Computed properties of K2BiSbO6 (R3)

K2BiSbO6 was derived from AgSbO3 (R-3) by replacing Ag by K, then replacing 50% of the Sb by Bi in an ordered pattern.

How was it computed?
We optimised the atoms and lattice with plane-wave PBE in ABINIT, keeping the symmetry. We then ran the hybrid HSE06@PBE (GPAW) on the result. For comparison we relaxed it with the machine-learned potential MACE-MPA-0.

Computing times, on virtual CPUs of a shared server
Method | k-points | One run
PBE (ABINIT) | 5×5×5 | 3.8 min on 16 CPUs
r2SCAN (VASP) | 5×5×5 | not given
HSE06@PBE (GPAW) | 3×3×3 | not given
MACE-MPA-0 | n/a | under 1 s on 1 CPU
One run is the wall time to compute the 10-atom cell from scratch, at fixed geometry with those k-points, plus any analysis of its bands, orbitals and charges, which differs between methods.

Spin-orbit coupling is left out of the properties listed below, though the crystal holds Bi.

What does the calculation predict?
Property | Method and value
Band gap (eV) | PBE gives 1.48, HSE06@PBE gives 2.82
Formation energy (eV/atom) | PBE gives −1.334, MACE-MPA-0 gives −1.564
Volume per atom (Å³) | PBE gives 17.07, MACE-MPA-0 gives 16.86
Bulk modulus (GPa) | MACE-MPA-0 gives 62
Shear modulus (GPa) | MACE-MPA-0 gives 28
Debye temperature from elasticity (K) | MACE-MPA-0 gives 307

In PBE the gap is indirect; the valence edge is mainly O p; the conduction edge is mainly O p and Bi s.

What is known of its stability?
At 0 K, local-orbital PBEsol+D3 in the program SIESTA finds no imaginary vibration at the zone centre.

Where are the atoms?
The crystal is trigonal (R3). Its primitive cell in extended XYZ format, in Å:
10
Lattice="2.8229 1.6298 6.183 -2.8229 1.6298 6.183 0 -3.2596 6.183" pbc="T T T"
O -2.234 -0.111 8.084
O -1.171 -1.944 10.477
O -1.098 1.986 10.477
O 1.213 -1.879 8.084
O 1.021 1.99 8.084
O 2.269 -0.042 10.477
K 0 0 6.69
K 0 0 11.831
Bi 0 0 3.02
Sb 0 0 15.522